LiZn2GaAl (I-4m2)

This crystal was derived from CaZn2GaAl (I-4m2) by replacing Ca by Li.

Structure relaxed by r2SCAN in our DFT code. Relaxed separately: the hybrid HSE06 (our DFT code), the machine-learned potential PET-MAD-S 1.6 and the hybrid HISS (our DFT code).

Computing times, on virtual CPUs of a shared Intel Xeon server
Method | k-points | One run
r2SCAN (our DFT code) | 10×10×10 | 66 s on 1 CPU
r2SCAN (GPAW) | 10×10×10 | not given
r2SCAN+SOC (our DFT code) | 10×10×10 | 2.3 min on 1 CPU
HISS (our DFT code) | 8×8×8 | 73 s on 4 CPUs
HSE06 (our DFT code) | 8×8×8 | 73 s on 4 CPUs
PET-MAD-S 1.6 | n/a | under 1 s on 1 CPU
One run is the wall time to compute the 5-atom cell from scratch, at fixed geometry with those k-points, plus any analysis of its bands, orbitals and charges, which differs between methods.

HSE06 tends to make a metal's bands too wide and its moments too large, so a GGA is often nearer to measurement. HISS tends to make a metal's bands too wide and its moments too large, so a GGA is often nearer to measurement. HISS is a doubly range-separated hybrid on PBE, with exact exchange only at middle range. The density of states is a broadened average over interpolated bands, and can be 20% or more from the value at the Fermi level itself.

The crystal is tetragonal (I-4m2). Its primitive cell in fractional coordinates:
a, b, c = 6.575, 6.575, 3.802 Å; α, β, γ = 73.19°, 73.19°, 33.61°
Al 0.75 0.75 0.75
Li 0 0 0
Zn 0.4004 0.4004 0.5996
Zn 0.5996 0.5996 0.4004
Ga 0.25 0.25 0.25

At 0 K, r2SCAN finds no imaginary vibration at the zone centre, though PBEsol in our DFT code finds it unstable against strain.

Formation energy (eV/atom): r2SCAN gives −0.050, HSE06 gives −0.024, PET-MAD-S 1.6 gives −0.096
Volume per atom (Å³): r2SCAN gives 17.35, HSE06 gives 17.92, PET-MAD-S 1.6 gives 17.23, HISS gives 17.72
Density of states at E_F (states/eV per atom): r2SCAN gives 0.36, HSE06 gives 0.34, HISS gives 0.32
Highest phonon at Γ (cm⁻¹): r2SCAN gives 272, HSE06 gives 261, PET-MAD-S 1.6 gives 277, HISS gives 265

It has no band gap in r2SCAN. It has none in HISS or HSE06 either.